Tetragonal AgMnBi from first principles

AgMnBi was modelled from LiMnSb (P4/nmm) by replacing Sb by Bi, then replacing Li by Ag.

Method
PBEsol: plane-wave DFT (our DFT code), gave the structure
HSE06: hybrid DFT (our DFT code), at the PBEsol geometry

Computing times, on virtual CPUs of a shared AMD EPYC server
Method | k-points | One run
PBEsol (our DFT code) | 7×7×2 | 1.7 min on 1 CPU
r2SCAN (VASP) | 7×7×2 | not given
TASK (VASP) | 7×7×2 | not given
HSE06 (our DFT code) | 7×7×2 | 84 s on 12 CPUs
PBEsol+DMFT (w2dynamics) | 8×8×4 | not given
One run is the wall time to compute the 12-atom cell from scratch, at fixed geometry with those k-points, plus any analysis of its bands, orbitals and charges, which differs between methods. DMFT's k-points and times are for primitive cells, which can have fewer atoms, and one run covers its bands and all the iterations of its loop.

The cell's proportions changed by 24% as it relaxed. A machine-learned potential finds that this structure, once disturbed, distorts and gains at least 69 meV per atom. The formation energy's elemental references include antiferromagnetic fcc Mn. HSE06 tends to make a metal's bands too wide and its moments too large, so a GGA is often nearer to measurement. The density of states is a broadened average over interpolated bands, and can be 20% or more from the value at the Fermi level itself. Bulk AgMnBi was computed with one antiparallel order, which can lower its symmetry. At its relaxed geometry under PBEsol, the parallel order ends about 255 meV per magnetic atom higher, and no other order was tried.

Structure
The crystal is tetragonal (P4/nmm). Its 12-atom cell in JSON:
{"lattice_angstrom": [[4.1557, 0.0, 0.0], [0.0, 4.1557, 0.0], [0.0, 0.0, 15.5538]], "species": ["Ag", "Ag", "Ag", "Ag", "Mn", "Mn", "Mn", "Mn", "Bi", "Bi", "Bi", "Bi"], "fractional": [[0.0, 0.0, 0.0], [0.5, 0.5, 0.0], [0.0, 0.0, 0.5], [0.5, 0.5, 0.5], [0.0, 0.0, 0.25], [0.5, 0.5, 0.25], [0.0, 0.0, 0.75], [0.5, 0.5, 0.75], [0.5, 0.0, 0.1342], [0.0, 0.5, 0.3658], [0.5, 0.0, 0.6342], [0.0, 0.5, 0.8658]]}

Properties
Property | Method and value
Formation energy (eV/atom) | PBEsol gives 0.448
Volume per atom (Å³) | PBEsol gives 22.38
Density of states within 0.4 eV of E_F (states/eV per atom) | PBEsol gives 0.51, HSE06 gives 0.16

It has no band gap in PBEsol, and the states at the Fermi level are mainly Mn d. It has none in HSE06 either. The machine-learned potential PET-OMat-S has no result, as it relaxes the crystal to another structure. Dynamical mean-field theory (PBEsol+DMFT in w2dynamics; U = 6 eV and J = 0.76 eV on Mn d) describes the paramagnet at 600 K. Such results depend on U and J. The paramagnet is a bad metal, in which d electrons of Mn scatter too strongly to form quasiparticles, so it has no mass enhancement. It has unscreened d moments of up to 4.6 μB.

Stability
At 0 K, PBEsol finds almost no stiffness against one strain. In PBEsol it is unstable against its elements.